TiFe3CoAu (R3m)

This crystal was modelled from TiCo4Au (F-43m) by replacing 75% of the Co by Fe in an ordered pattern.

Method
r2SCAN: meta-GGA DFT (our DFT code), gave the structure
MACE-MPA-0: machine-learned potential, relaxed for itself

Computing times, on virtual CPUs of a shared AMD EPYC server
Method | k-points | One run
r2SCAN (our DFT code) | 9×9×9 | 2.3 min on 1 CPU
TM (VASP) | 9×9×9 | not given
r2SCAN+rVV10 (our DFT code) | 9×9×9 | 1.8 min on 1 CPU
MACE-MPA-0 | n/a | under 1 s on 1 CPU
PBEsol+DMFT (w2dynamics) | 10×10×10 | not given
One run is the wall time to compute the 6-atom cell from scratch, at fixed geometry with those k-points, plus any analysis of its bands, orbitals and charges, which differs between methods. DMFT's k-points and times are for primitive cells, which can have fewer atoms, and one run covers its bands and all the iterations of its loop.

r2SCAN tends to overstate a metal's moments. The spins were started parallel, and another order may lie lower.

Structure
Trigonal, R3m (No. 160, hexagonal axes), with a = 4.832 Å, c = 11.787 Å
Ti 3a (0, 0, 0.0014)
Fe 9b (0.1662, 0.3324, 0.2084)
Co 3a (0, 0, 0.3729)
Au 3a (0, 0, 0.7506)

Stability
At 0 K, r2SCAN finds no imaginary vibration at the zone centre. Its r2SCAN energy of mixing from TiCo4Au and TiFe4Au in the F-43m structure is −27 meV/atom.

Properties
Formation energy (eV/atom): MACE-MPA-0 gives −0.148
Volume per atom (Å³): MACE-MPA-0 gives 13.20
Bulk modulus (GPa): MACE-MPA-0 gives 167

Dynamical mean-field theory (PBEsol+DMFT in w2dynamics; U = 7.3 eV and J = 0.88 eV on Co d; U = 6.6 eV and J = 0.82 eV on Fe d; U = 3.7 eV and J = 0.57 eV on Ti d) describes the paramagnet at 600 K. Such results depend on U and J. The paramagnet is a metal whose quasiparticles are damped, so its mass enhancement is rough. It has a mass enhancement of 3.5 and unscreened d moments of up to 1.7 μB.